Zr2V3Al (R-3m)

The starting structure is a calculated one from the Alexandria database (agm005848758).

Method
We optimised the atoms and lattice with plane-wave r2SCAN in our DFT code, keeping the symmetry. For comparison we relaxed it with PBEsol (our DFT code).

Computing times, on virtual CPUs of a shared AMD EPYC server
Method | k-points | One run
r2SCAN (our DFT code) | 10×10×10 | 68 s on 1 CPU
PBEsol (our DFT code) | 10×10×10 | 44 s on 1 CPU
r2SCAN+SOC (our DFT code) | 10×10×10 | 2 min on 2 CPUs
HSE06 (our DFT code) | 8×8×8 | 93 s on 6 CPUs
RPA@r2SCAN (VASP) | n/a | not given
PBEsol+DMFT (w2dynamics) | 8×8×8 | not given
One run is the wall time to compute the 6-atom cell from scratch, at fixed geometry with those k-points, plus any analysis of its bands, orbitals and charges, which differs between methods. The RPA's time for a cell covers about twenty starts of its program, on the primitive cell and several k-meshes, which count as one run. DMFT's k-points and times are for primitive cells, which can have fewer atoms, and one run covers its bands and all the iterations of its loop.

The plasma energy is the unscreened one, from the bands' slopes on the Fermi surface, which was sampled on a fine grid of its own, and not on the k-mesh. It is not the plasmon's energy, which is shifted by transitions between bands. Among metals that have been measured, Drude fits to optical data mostly come within 10% of such values for simple and noble metals. They are up to about 40% lower for transition metals and their compounds, and lower still for strongly correlated ones. The mean over directions is a root mean square. The product ρλ of resistivity and mean free path follows from the Fermi surface alone, which was sampled on a fine grid of its own, and not on the k-mesh. It assumes one mean free path λ for all electrons, and gives neither ρ nor λ by itself. The smaller it is, the less resistivity a thin film's or wire's surfaces add. As a guide to real films it is rough: among metals that have been measured, fits to resistivity against thickness match it for some, and are larger for most, at times tenfold. The mean over directions is a harmonic one.

Properties
Formation energy (eV/atom): r2SCAN gives −0.116, PBEsol gives −0.111
Volume per atom (Å³): r2SCAN gives 16.88, PBEsol gives 16.39
Drude plasma energy (mean over directions), in eV: r2SCAN gives 3.89, PBEsol gives 3.93
Resistivity times mean free path, ρλ (mean over directions), in 10⁻¹⁶ Ω m²: r2SCAN gives 8.34, PBEsol gives 8.18

It has no band gap in r2SCAN, and the states at the Fermi level are mainly V d and Zr d. It has none in HSE06 either. With a finer grid through the Fermi surface, r2SCAN gives a Drude plasma energy (mean over directions) of 3.97 eV. Dynamical mean-field theory (PBEsol+DMFT in w2dynamics; U = 4.9 eV and J = 0.64 eV on V d) describes the paramagnet at 600 K. Such results depend on U and J. The paramagnet is a Fermi liquid. It has a mass enhancement of 1.3 and no large unscreened d moment.

Experiment
A sample of this composition has been made, with a cell that fits P63/mmc (Gießelmann et al., 2025).

Stability
At 0 K, PBEsol finds an imaginary vibration in a supercell of 48 atoms, which may only come from too few k-points. The RPA's numerical error is about 5 meV per atom in a crystal with a clear gap and 15 in one without, or at times three times that, so it doesn't resolve smaller differences. In RPA@r2SCAN (VASP), at the r2SCAN geometry, this crystal's formation energy from the elements is −0.128 eV/atom.

Structure
{"space_group": "R-3m (No. 166, hexagonal axes)", "abc_angstrom": [5.084, 5.084, 13.576], "angles": [90, 90, 120], "sites": [["Al", "3a", 0, 0, 0], ["V", "9d", 0, 0.5, 0.5], ["Zr", "6c", 0, 0, 0.3765]]}